Relaxed structures from a DFT study of P on O's site in La2O3 (P-3m1)

They can include metastable forms and reference structures, such as a clean host or a free molecule. Learned potentials proposed many of the starting structures, and made any amorphous part.

A periodic cell (La24O35P, charge +4, net moment 1 μB), relaxed in HSE06:
60
Lattice="7.8705 0 -6.1266 -3.9353 6.8161 -6.1266 3.9353 6.8161 6.1266" pbc="T T T"
O 5.228 8.227 -9.766
P 3.916 7.52 -9.189
O 5.93 5.814 -8.407
O 1.854 5.768 -8.227
La 3.925 4.63 -7.669
La 1.714 7.929 -7.219
La 6.041 7.88 -7.159
O 2.178 10.125 -6.324
O 5.704 10.187 -6.226
O 5.803 3.521 -6.09
O -0.238 7.019 -6.078
O 2.139 3.412 -6.044
O 3.967 6.761 -5.985
La 7.852 2.602 -5.384
La 3.919 2.34 -4.657
La -2.057 5.622 -4.725
La 2.075 5.645 -4.583
La 5.862 12.48 -4.588
La 5.913 5.637 -4.492
La 3.913 9.092 -4.547
La 7.941 9.092 -4.53
La -0.187 9.03 -4.431
O -0.004 4.591 -4.073
O 1.875 7.987 -4.019
O 5.939 7.968 -4.002
O 7.796 11.316 -3.993
O 7.899 4.413 -3.936
O 3.932 11.362 -3.931
O 3.971 4.517 -3.848
O 6.539 1.371 -3.673
O 4.001 2.193 -2.249
O 2.026 5.697 -2.2
O 9.872 5.654 -2.241
O 7.899 9.114 -2.157
O 1.945 12.48 -2.211
O -0.005 2.367 -2.051
O 5.965 5.723 -2.086
O -0.086 9 -2.093
O 3.941 9.089 -2.107
La -0.016 4.718 -1.734
La 1.989 1.112 -1.631
La 9.825 7.884 -1.593
La 3.989 4.514 -1.48
La 7.917 4.571 -1.51
La 1.992 7.932 -1.514
La 5.928 7.993 -1.523
La -0.005 11.34 -1.53
La 3.884 11.355 -1.528
O 2.098 3.38 0.045
O -0.003 6.754 -0.042
O 3.913 6.778 0.025
O 8.101 6.795 0.047
O 1.925 10.322 0.042
La 2.032 5.654 1.492
La 5.901 5.678 1.503
La 3.954 9.098 1.492
O 2.016 7.942 2.147
O 5.91 7.95 2.095
O 3.999 4.448 2.153
O 3.931 6.825 6.115

A periodic cell (La24O35P, charge +3), relaxed in HSE06:
60
Lattice="7.8705 0 -6.1266 -3.9353 6.8161 -6.1266 3.9353 6.8161 6.1266" pbc="T T T"
O 5.287 8.181 -9.794
P 3.913 7.411 -9.206
O 5.909 5.756 -8.382
O 1.862 5.77 -8.186
La 3.91 4.609 -7.687
La 1.782 7.982 -7.279
La 5.982 7.908 -7.243
O 5.646 10.121 -6.293
O 2.177 10.164 -6.31
O 5.8 3.5 -6.075
O -0.216 7.032 -6.091
O 2.136 3.409 -6.045
O 3.974 6.74 -5.922
La 7.846 2.591 -5.311
La -2.131 5.665 -4.681
La 3.943 2.346 -4.642
La 2.067 5.671 -4.591
La 7.944 9.027 -4.559
La 5.895 5.66 -4.514
La 3.928 9.114 -4.54
La 5.923 12.557 -4.541
La -0.196 9.016 -4.445
O -0.021 4.606 -4.068
O 7.763 11.215 -4.062
O 1.886 8.007 -4.008
O 5.93 7.975 -3.97
O 7.9 4.432 -3.926
O 3.958 11.387 -3.918
O 3.961 4.522 -3.847
O 6.483 1.373 -3.665
O 3.984 2.223 -2.235
O 2.022 5.71 -2.2
O 9.882 5.653 -2.242
O 7.909 9.098 -2.162
O 1.945 12.482 -2.211
O 0.004 2.371 -2.053
O 5.953 5.734 -2.099
O -0.069 9.001 -2.106
O 3.949 9.104 -2.101
La -0.008 4.714 -1.718
La 1.993 1.114 -1.614
La 9.84 7.885 -1.587
La 3.988 4.542 -1.48
La 7.919 4.595 -1.492
La 1.994 7.953 -1.512
La 5.934 7.997 -1.511
La 0.004 11.333 -1.527
La 3.879 11.371 -1.502
O -0.021 6.755 -0.033
O 3.926 6.774 0.023
O 8.09 6.797 0.022
O 1.935 10.278 -0.005
O 2.08 3.402 0.054
La 2.039 5.65 1.495
La 5.919 5.68 1.511
La 3.965 9.119 1.503
O 2.044 7.936 2.15
O 5.92 7.954 2.104
O 4.007 4.447 2.151
O 3.916 6.806 6.061

A periodic cell (La24O35P, charge +2, net moment 1 μB), relaxed in HSE06:
60
Lattice="7.8705 0 -6.1266 -3.9353 6.8161 -6.1266 3.9353 6.8161 6.1266" pbc="T T T"
O 5.921 5.442 -8.409
O 1.933 5.68 -8.306
La 3.897 4.563 -7.652
La 6.306 7.57 -7.701
P 4.16 9.187 -7.741
La 1.706 7.838 -7.47
O 5.34 9.796 -6.742
O -0.031 6.744 -6.256
O 7.852 0.193 -6.058
O 6.027 3.338 -6.064
O 3.985 6.558 -6.09
La 7.948 2.304 -4.653
La -1.944 5.598 -4.678
La 2.023 5.621 -4.593
La 5.864 5.677 -4.583
La 7.983 9.033 -4.588
La -0.001 9.15 -4.565
La 3.882 9.093 -4.628
La 3.972 2.274 -4.538
La 5.917 12.709 -4.532
O 7.749 11.336 -4.214
O 1.966 7.928 -4.05
O 5.919 8.047 -4.065
O 3.969 11.403 -4.09
O 0.053 4.518 -4.012
O 3.966 4.5 -3.889
O -1.876 7.857 -3.935
O 7.845 4.583 -3.777
O 6.001 1.242 -3.716
O 0.052 2.262 -2.224
O 1.981 5.677 -2.182
O 5.802 5.874 -2.159
O 3.925 9.118 -2.232
O 7.909 9.138 -2.229
O 3.872 2.264 -2.085
O 0.106 9.079 -2.11
O 1.913 12.445 -2.146
O 9.868 5.743 -2.016
La 1.934 1.099 -1.507
La 0.088 4.446 -1.545
La 3.94 4.561 -1.464
La 2.073 7.913 -1.507
La 5.91 8.135 -1.549
La 9.899 8.055 -1.477
La 0.002 11.344 -1.503
La 3.905 11.352 -1.539
La 7.767 5.057 -1.412
O 5.957 10.208 -0.063
O 0.073 6.717 0.005
O 3.879 6.838 0.046
O 7.956 7.006 0.011
O 2.04 10.193 0.015
O 1.875 3.418 0.09
O 5.608 3.591 0.16
La 3.97 9.056 1.496
La 1.925 5.676 1.585
La 5.807 5.669 1.551
O 1.988 7.941 2.205
O 5.941 7.933 2.185
O 3.853 4.557 2.3

A periodic cell (La24O35P, charge +1), relaxed in HSE06:
60
Lattice="7.8705 0 -6.1266 -3.9353 6.8161 -6.1266 3.9353 6.8161 6.1266" pbc="T T T"
O 5.917 5.464 -8.397
O 1.936 5.665 -8.319
La 3.891 4.529 -7.657
La 6.285 7.613 -7.713
P 4.177 9.236 -7.612
La 1.771 7.825 -7.469
O 5.446 9.955 -6.633
O -0.013 6.725 -6.239
O 7.836 0.164 -6.069
O 5.994 3.341 -6.072
O 3.933 6.323 -6.038
La -1.955 5.59 -4.674
La 3.902 9.14 -4.677
La 7.96 2.342 -4.566
La 2.031 5.603 -4.591
La 5.809 5.659 -4.605
La 7.96 9.021 -4.609
La 0.009 9.147 -4.586
La 3.974 2.242 -4.523
La 5.912 12.691 -4.547
O 7.758 11.322 -4.202
O 1.987 7.926 -4.072
O 5.892 8.024 -4.084
O 0.036 4.514 -3.994
O 3.947 11.414 -4.047
O 7.848 4.658 -3.88
O -1.892 7.854 -3.949
O 3.952 4.446 -3.837
O 6.014 1.227 -3.726
O 0.062 2.275 -2.213
O 1.979 5.675 -2.163
O 5.786 5.856 -2.171
O 0.111 9.082 -2.153
O 3.93 9.127 -2.231
O 7.887 9.089 -2.237
O 3.894 2.228 -2.06
O 9.891 5.796 -2.106
O 1.894 12.447 -2.135
La 5.883 8.111 -1.561
La 1.936 1.096 -1.483
La 0.079 4.459 -1.53
La 3.943 4.533 -1.454
La 7.814 5.068 -1.513
La 2.068 7.926 -1.537
La 9.908 8.07 -1.47
La -0.044 11.341 -1.513
La 3.893 11.362 -1.539
O 5.94 10.179 -0.051
O 0.095 6.795 -0.024
O 3.892 6.854 0.05
O 7.999 6.983 0.039
O 2.033 10.194 0.006
O 1.886 3.409 0.08
O 5.561 3.613 0.196
La 1.952 5.72 1.539
La 3.976 9.066 1.495
La 5.809 5.663 1.552
O 5.938 7.93 2.202
O 1.995 7.978 2.19
O 3.844 4.559 2.289

A periodic cell (La24O35P, net moment 1 μB), relaxed in HSE06:
60
Lattice="7.8705 0 -6.1266 -3.9353 6.8161 -6.1266 3.9353 6.8161 6.1266" pbc="T T T"
O 1.913 5.579 -8.306
O 5.991 5.568 -8.304
P 3.966 9.098 -7.815
La 3.944 4.555 -7.632
La 6.281 7.713 -7.65
La 1.67 7.732 -7.547
O -0.049 6.71 -6.228
O 7.867 0.089 -6.105
O 5.954 3.336 -6.092
O 6.045 10.413 -6.078
O 3.94 6.36 -5.999
La 3.945 9.135 -4.735
La 3.934 2.21 -4.562
La 7.893 2.28 -4.607
La -1.909 5.649 -4.614
La 2.053 5.602 -4.596
La 5.835 5.638 -4.596
La 7.889 9.149 -4.623
La 0.012 9.167 -4.587
La 5.942 12.501 -4.59
O 1.998 7.933 -4.089
O 5.901 7.986 -4.096
O 0.052 4.526 -3.96
O 3.897 11.382 -4.04
O 7.912 11.406 -3.958
O 3.967 4.428 -3.853
O 7.864 4.603 -3.909
O -1.895 7.907 -3.933
O 5.912 1.122 -3.844
O 3.939 9.1 -2.252
O 0.011 2.274 -2.202
O 2.014 5.676 -2.18
O 5.83 5.805 -2.172
O 9.851 5.82 -2.156
O 0.127 9.096 -2.164
O 7.856 9.114 -2.225
O 1.912 12.467 -2.171
O 3.859 2.208 -2.095
La 2.07 7.92 -1.561
La 5.889 8.067 -1.555
La 3.848 11.319 -1.55
La 1.891 1.09 -1.497
La 0.099 4.483 -1.513
La 3.959 4.507 -1.472
La 7.852 4.984 -1.489
La 9.85 8.066 -1.509
La -0.068 11.371 -1.488
O 0.106 6.775 -0.066
O 1.892 3.394 0.03
O 3.893 6.874 0.014
O 7.881 6.947 -0.034
O 5.925 10.147 -0.002
O 2.035 10.246 0.007
O 5.568 3.612 0.177
La 1.928 5.74 1.529
La 5.799 5.666 1.538
La 3.947 9.085 1.497
O 5.888 7.933 2.199
O 1.955 8.008 2.158
O 3.822 4.575 2.255

A periodic cell (La24O35P, charge -1), relaxed in HSE06:
60
Lattice="7.8705 0 -6.1266 -3.9353 6.8161 -6.1266 3.9353 6.8161 6.1266" pbc="T T T"
O 1.925 5.532 -8.349
O 6.009 5.62 -8.267
P 3.934 9.09 -7.887
La 1.662 7.713 -7.663
La 6.264 7.807 -7.666
La 3.975 4.571 -7.631
O -0.053 6.673 -6.195
O 5.909 3.367 -6.123
O 3.908 6.394 -5.976
O 6.286 10.412 -5.981
La 3.934 9.086 -4.795
La 3.889 2.205 -4.606
La 7.87 2.27 -4.563
La 2.014 5.621 -4.623
La 5.806 5.641 -4.626
La -1.889 5.673 -4.606
La 0.016 9.19 -4.625
La 7.899 9.158 -4.624
La 5.983 12.429 -4.626
O 1.992 7.942 -4.108
O 5.899 7.976 -4.108
O 3.915 11.342 -4.11
O 5.841 1.072 -3.97
O 7.849 4.626 -3.969
O -1.885 7.928 -3.969
O 3.93 4.421 -3.896
O 0.037 4.514 -3.924
O 7.977 11.415 -3.894
O 3.934 9.089 -2.292
O -0.001 2.272 -2.16
O 2.001 5.683 -2.201
O 5.796 5.791 -2.223
O 0.15 9.125 -2.223
O 7.85 9.116 -2.202
O 1.954 12.465 -2.203
O 3.829 2.21 -2.141
O 9.838 5.801 -2.141
La 2.063 7.926 -1.574
La 5.877 8.048 -1.573
La 3.865 11.291 -1.574
La 1.881 1.08 -1.493
La 0.091 4.497 -1.492
La 3.938 4.496 -1.506
La 7.816 4.928 -1.539
La 9.832 8.054 -1.494
La -0.041 11.381 -1.505
O 0.15 6.842 -0.067
O 7.772 6.932 -0.069
O 0.031 0.026 0.004
O 1.928 3.421 0.006
O 3.887 6.894 -0.008
O 5.857 10.143 -0.007
O 2.061 10.225 -0.007
O 5.549 3.641 0.149
La 5.829 5.669 1.502
La 1.933 5.752 1.521
La 3.935 9.087 1.505
O 3.833 4.609 2.23
O 5.858 7.933 2.203
O 1.973 7.999 2.202

A periodic cell (La24O35P, charge +5), relaxed in DD-RSH-CAM:
60
Lattice="7.8705 0 -6.1266 -3.9353 6.8161 -6.1266 3.9353 6.8161 6.1266" pbc="T T T"
O 5.229 8.447 -9.687
P 3.938 9.084 -9.04
O 5.905 5.812 -8.454
O 1.87 5.792 -8.187
La 3.931 4.628 -7.642
La 5.981 7.806 -7.234
La 1.808 7.956 -7.236
O 3.945 6.854 -6.16
O 1.999 10.195 -6.162
O 5.864 10.214 -6.158
O 5.914 3.486 -6.124
O 7.765 6.485 -6.1
O -0.231 7.073 -6.101
O 2.171 3.41 -6.05
La 7.869 2.271 -5.693
La 3.936 2.356 -4.72
La -2.041 5.641 -4.717
La 2.064 5.639 -4.584
La 7.857 9.191 -4.584
La 3.935 9.088 -4.505
La 6.013 5.566 -4.438
La -0.153 9.047 -4.438
La 5.942 12.643 -4.442
O 0.002 4.571 -4.099
O 5.915 7.904 -4
O 1.921 7.964 -3.998
O 3.966 11.393 -3.998
O 4.02 4.574 -3.916
O 7.802 11.419 -3.916
O 6.675 1.469 -3.557
O 7.779 3.707 -3.556
O 4.051 2.201 -2.33
O 9.72 5.617 -2.329
O 2.005 5.665 -2.218
O 7.865 9.128 -2.218
O 1.935 12.473 -2.217
O 0.001 2.275 -2.111
O 6.047 5.708 -2.061
O -0.05 8.948 -2.058
O 3.934 9.086 -2.081
La 2.114 1.106 -1.744
La -0.045 4.687 -1.746
La 9.74 7.842 -1.746
La 4.008 4.503 -1.515
La 1.985 7.895 -1.545
La 5.941 7.998 -1.545
La -0.072 11.317 -1.515
La 3.876 11.37 -1.545
La 7.954 4.681 -1.111
O 2.029 3.359 0.001
O 11.728 6.787 0.001
O 8.206 6.887 0.024
O 3.836 6.635 0.073
O 1.86 10.402 0.077
La 2.041 5.637 1.409
La 5.818 5.618 1.543
La 3.936 9.088 1.48
O 1.944 7.941 2.026
O 5.924 7.936 2.028
O 3.919 4.453 2.211

A periodic cell (La24O35P, charge +4, net moment 1 μB), relaxed in DD-RSH-CAM:
60
Lattice="7.8705 0 -6.1266 -3.9353 6.8161 -6.1266 3.9353 6.8161 6.1266" pbc="T T T"
O 5.219 8.219 -9.77
P 3.922 7.527 -9.192
O 5.931 5.809 -8.411
O 1.851 5.762 -8.232
La 3.925 4.63 -7.67
La 1.702 7.929 -7.225
La 6.045 7.872 -7.157
O 2.187 10.115 -6.341
O 5.697 10.179 -6.237
O 5.809 3.522 -6.08
O -0.242 7.037 -6.077
O 2.143 3.409 -6.034
O 3.97 6.748 -5.976
La 7.853 2.613 -5.38
La 3.904 2.352 -4.665
La -2.06 5.609 -4.727
La 2.082 5.644 -4.577
La 3.911 9.096 -4.557
La 5.864 12.468 -4.585
La 5.904 5.635 -4.484
La 7.942 9.089 -4.518
La -0.184 9.038 -4.426
O 0 4.586 -4.075
O 1.875 7.987 -4.021
O 5.937 7.969 -4.002
O 7.797 11.309 -3.991
O 7.899 4.421 -3.93
O 3.928 11.362 -3.935
O 3.969 4.518 -3.84
O 6.558 1.358 -3.675
O 3.999 2.195 -2.256
O 2.024 5.696 -2.204
O 9.88 5.656 -2.241
O 7.897 9.108 -2.155
O 1.95 12.483 -2.217
O 5.959 5.728 -2.082
O -0.086 9 -2.093
O 3.937 9.088 -2.116
O -0.003 2.37 -2.039
La -0.017 4.722 -1.745
La 1.99 1.108 -1.632
La 9.826 7.883 -1.591
La 3.985 4.518 -1.483
La 7.92 4.59 -1.503
La 1.993 7.922 -1.519
La 5.924 7.998 -1.527
La 0.003 11.346 -1.536
La 3.878 11.353 -1.541
O 0.006 0.009 -0.016
O -0.009 6.756 -0.047
O 3.904 6.777 0.028
O 1.924 10.326 0.043
O 2.096 3.383 0.053
O 8.118 6.796 0.052
La 2.036 5.659 1.498
La 5.9 5.683 1.509
La 3.95 9.095 1.493
O 5.903 7.95 2.099
O 4 4.453 2.155
O 2.018 7.945 2.155

A periodic cell (La24O35P, charge +3), relaxed in DD-RSH-CAM:
60
Lattice="7.8705 0 -6.1266 -3.9353 6.8161 -6.1266 3.9353 6.8161 6.1266" pbc="T T T"
O 5.279 8.168 -9.799
P 3.922 7.419 -9.205
O 5.91 5.748 -8.385
O 1.861 5.762 -8.191
La 3.914 4.61 -7.697
La 1.765 7.979 -7.287
La 5.987 7.901 -7.243
O 5.625 10.106 -6.312
O 2.183 10.153 -6.328
O 7.845 6.759 -6.162
O 5.804 3.497 -6.06
O -0.221 7.053 -6.089
O 2.143 3.404 -6.035
O 3.978 6.729 -5.911
La 7.848 2.602 -5.305
La -2.136 5.649 -4.673
La 3.927 2.36 -4.645
La 2.073 5.675 -4.588
La 5.887 5.662 -4.505
La 7.945 9.024 -4.546
La 3.928 9.118 -4.546
La 5.926 12.553 -4.537
La -0.191 9.024 -4.441
O -0.015 4.599 -4.069
O 7.758 11.207 -4.066
O 1.887 8.009 -4.008
O 5.929 7.978 -3.969
O 7.899 4.438 -3.922
O 3.955 11.389 -3.922
O 3.958 4.527 -3.84
O 6.506 1.356 -3.666
O 3.985 2.226 -2.244
O 2.018 5.713 -2.204
O 9.892 5.655 -2.24
O 7.91 9.091 -2.158
O 1.951 12.488 -2.217
O 5.941 5.737 -2.095
O -0.073 9.002 -2.108
O 3.948 9.105 -2.107
O 0.009 2.374 -2.041
La -0.01 4.718 -1.729
La 2.001 1.114 -1.618
La 9.844 7.882 -1.58
La 3.981 4.544 -1.484
La 7.92 4.619 -1.488
La 1.993 7.953 -1.52
La 5.93 8 -1.52
La 0.013 11.337 -1.538
La 3.876 11.37 -1.517
O 3.915 6.77 0.023
O 8.102 6.795 0.026
O 1.933 10.284 -0.004
O 2.077 3.403 0.063
La 2.045 5.649 1.505
La 5.916 5.679 1.516
La 3.959 9.117 1.505
O 5.911 7.953 2.105
O 4.008 4.452 2.153
O 2.045 7.936 2.16
O 3.93 6.8 6.062

A periodic cell (La24O35P, charge +2, net moment 1 μB), relaxed in DD-RSH-CAM:
60
Lattice="7.8705 0 -6.1266 -3.9353 6.8161 -6.1266 3.9353 6.8161 6.1266" pbc="T T T"
O 5.925 5.446 -8.407
O 1.931 5.673 -8.312
La 3.897 4.57 -7.654
La 6.312 7.572 -7.707
P 4.15 9.178 -7.728
La 1.689 7.827 -7.48
O 5.307 9.769 -6.746
O -0.032 6.736 -6.265
O 7.851 0.21 -6.06
O 6.039 3.328 -6.063
O 3.991 6.52 -6.076
La 7.946 2.306 -4.652
La -1.936 5.599 -4.67
La 2.028 5.615 -4.583
La 5.869 5.679 -4.576
La 7.989 9.036 -4.578
La 3.879 9.089 -4.613
La -0.001 9.156 -4.557
La 3.97 2.274 -4.532
La 5.917 12.71 -4.529
O 7.754 11.341 -4.224
O 1.966 7.928 -4.051
O 5.92 8.055 -4.063
O 3.966 11.397 -4.094
O 0.056 4.517 -4.01
O 3.973 4.498 -3.885
O -1.867 7.856 -3.939
O 7.855 4.599 -3.779
O 5.985 1.233 -3.723
O 0.052 2.262 -2.229
O 1.984 5.676 -2.181
O 5.809 5.879 -2.159
O 3.926 9.116 -2.23
O 7.911 9.144 -2.231
O 1.914 12.446 -2.152
O 3.865 2.262 -2.087
O 0.108 9.085 -2.108
O 9.874 5.739 -2.008
La 0.088 4.443 -1.55
La 5.915 8.142 -1.556
La 1.929 1.101 -1.516
La 3.946 4.563 -1.47
La 2.074 7.911 -1.511
La 9.9 8.056 -1.479
La 3.904 11.349 -1.543
La 0.016 11.35 -1.51
La 7.773 5.064 -1.419
O 5.958 10.206 -0.067
O 0.072 6.723 0
O 3.876 6.846 0.045
O 7.96 7.003 0.004
O 2.048 10.196 0.014
O 1.864 3.42 0.091
O 5.574 3.609 0.168
La 3.968 9.057 1.5
La 1.932 5.678 1.59
La 5.803 5.668 1.554
O 1.986 7.941 2.21
O 5.939 7.935 2.183
O 3.854 4.56 2.309

A periodic cell (La24O35P, charge +1), relaxed in DD-RSH-CAM:
60
Lattice="7.8705 0 -6.1266 -3.9353 6.8161 -6.1266 3.9353 6.8161 6.1266" pbc="T T T"
O 5.921 5.473 -8.393
O 1.941 5.657 -8.323
La 3.895 4.527 -7.662
La 6.295 7.62 -7.718
P 4.171 9.227 -7.6
La 1.755 7.809 -7.479
O 5.416 9.944 -6.634
O -0.015 6.715 -6.245
O 7.836 0.174 -6.071
O 6.001 3.335 -6.068
O 3.933 6.279 -6.024
La -1.955 5.591 -4.663
La 3.897 9.142 -4.658
La 7.959 2.339 -4.558
La 2.033 5.595 -4.58
La 5.816 5.664 -4.593
La 7.967 9.018 -4.606
La 0.009 9.155 -4.581
La 3.972 2.241 -4.514
La 5.916 12.693 -4.541
O 7.76 11.319 -4.208
O 1.984 7.924 -4.08
O 5.891 8.033 -4.086
O 0.034 4.515 -3.991
O -1.884 7.854 -3.951
O 3.948 11.411 -4.048
O 7.858 4.665 -3.885
O 3.959 4.443 -3.834
O 6.002 1.22 -3.728
O 0.062 2.275 -2.212
O 1.977 5.678 -2.163
O 5.789 5.859 -2.166
O 0.113 9.093 -2.158
O 3.932 9.125 -2.224
O 7.891 9.088 -2.241
O 3.888 2.225 -2.059
O 9.894 5.796 -2.108
O 1.896 12.446 -2.139
La 5.889 8.116 -1.573
La 1.934 1.092 -1.491
La 0.076 4.459 -1.54
La 3.938 4.535 -1.462
La 7.82 5.076 -1.523
La 2.066 7.93 -1.547
La 9.909 8.07 -1.47
La -0.036 11.351 -1.522
La 3.897 11.362 -1.549
O 5.939 10.17 -0.053
O 0.101 6.805 -0.034
O 3.89 6.865 0.049
O 8.007 6.979 0.039
O 2.043 10.2 0.004
O 1.873 3.408 0.079
O 5.531 3.63 0.2
La 1.956 5.725 1.54
La 3.976 9.072 1.504
La 5.81 5.66 1.56
O 5.935 7.931 2.203
O 1.997 7.98 2.194
O 3.843 4.565 2.293

A periodic cell (La24O35P, net moment 1 μB), relaxed in DD-RSH-CAM:
60
Lattice="7.8705 0 -6.1266 -3.9353 6.8161 -6.1266 3.9353 6.8161 6.1266" pbc="T T T"
O 1.91 5.575 -8.314
O 5.998 5.566 -8.305
P 3.978 9.105 -7.776
La 6.307 7.703 -7.666
La 3.944 4.554 -7.64
La 1.659 7.718 -7.561
O -0.046 6.703 -6.243
O 7.87 0.097 -6.105
O 5.963 3.323 -6.095
O 6.082 10.425 -6.065
O 3.936 6.31 -5.994
La 3.952 9.139 -4.706
La 3.933 2.204 -4.554
La 7.895 2.282 -4.607
La -1.903 5.648 -4.608
La 2.058 5.596 -4.592
La 5.827 5.636 -4.59
La 0.014 9.173 -4.583
La 7.889 9.155 -4.615
La 5.948 12.498 -4.587
O 2.007 7.935 -4.097
O 5.898 7.987 -4.092
O 0.053 4.524 -3.959
O 3.893 11.38 -4.043
O 7.918 11.411 -3.953
O 7.86 4.61 -3.91
O -1.891 7.905 -3.937
O 5.912 1.119 -3.843
O 3.968 4.418 -3.849
O 0.012 2.272 -2.208
O 2.013 5.675 -2.184
O 5.824 5.81 -2.175
O 9.847 5.827 -2.157
O 0.135 9.096 -2.175
O 3.941 9.102 -2.239
O 7.856 9.113 -2.227
O 1.909 12.466 -2.174
O 3.858 2.199 -2.095
La 2.074 7.917 -1.569
La 5.893 8.073 -1.557
La 3.842 11.322 -1.553
La 1.886 1.087 -1.504
La 0.102 4.477 -1.52
La 3.956 4.503 -1.479
La 7.848 5.013 -1.502
La 9.852 8.072 -1.515
La -0.073 11.371 -1.498
O 0.113 6.785 -0.073
O 1.875 3.391 0.029
O 3.88 6.881 0.016
O 7.881 6.95 -0.038
O 5.924 10.134 -0.003
O 2.04 10.254 0.009
O 5.525 3.638 0.183
La 1.924 5.748 1.535
La 5.786 5.663 1.547
La 3.947 9.085 1.499
O 5.887 7.932 2.2
O 1.953 8.013 2.161
O 3.809 4.577 2.261

A periodic cell (La24O35P, charge -1), relaxed in DD-RSH-CAM:
60
Lattice="7.8705 0 -6.1266 -3.9353 6.8161 -6.1266 3.9353 6.8161 6.1266" pbc="T T T"
O 1.927 5.526 -8.354
O 6.018 5.624 -8.266
P 3.936 9.088 -7.851
La 1.651 7.699 -7.678
La 6.281 7.805 -7.678
La 3.982 4.567 -7.641
O -0.045 6.659 -6.205
O 5.914 3.359 -6.123
O 3.902 6.342 -5.969
O 6.333 10.434 -5.973
La 3.936 9.086 -4.777
La 3.884 2.2 -4.6
La 2.016 5.614 -4.616
La 5.796 5.637 -4.621
La -1.88 5.671 -4.601
La 0.016 9.201 -4.62
La 7.901 9.163 -4.615
La 5.993 12.424 -4.619
La 7.87 2.271 -4.545
O 1.996 7.944 -4.117
O 5.895 7.978 -4.117
O 3.915 11.34 -4.118
O 5.84 1.071 -3.972
O 7.848 4.63 -3.971
O -1.882 7.927 -3.97
O 3.93 4.411 -3.891
O 0.038 4.51 -3.92
O 7.988 11.423 -3.89
O 3.935 9.088 -2.285
O -0.001 2.271 -2.16
O 1.997 5.685 -2.204
O 5.789 5.79 -2.229
O 0.153 9.13 -2.229
O 7.851 9.112 -2.204
O 1.957 12.467 -2.205
O 3.829 2.2 -2.139
O 9.829 5.808 -2.14
La 7.81 4.946 -1.551
La 2.065 7.925 -1.584
La 5.878 8.049 -1.584
La 3.862 11.288 -1.583
La 1.877 1.078 -1.5
La 0.094 4.494 -1.5
La 3.929 4.491 -1.513
La 9.832 8.058 -1.5
La -0.042 11.39 -1.516
O 0.16 6.856 -0.075
O 7.755 6.935 -0.075
O 0.037 0.034 0.006
O 1.918 3.421 0.006
O 3.876 6.905 -0.008
O 5.855 10.128 -0.007
O 2.073 10.229 -0.006
O 5.508 3.671 0.156
La 5.82 5.668 1.51
La 1.933 5.759 1.527
La 3.935 9.087 1.508
O 3.822 4.612 2.235
O 5.856 7.934 2.207
O 1.975 8.001 2.207
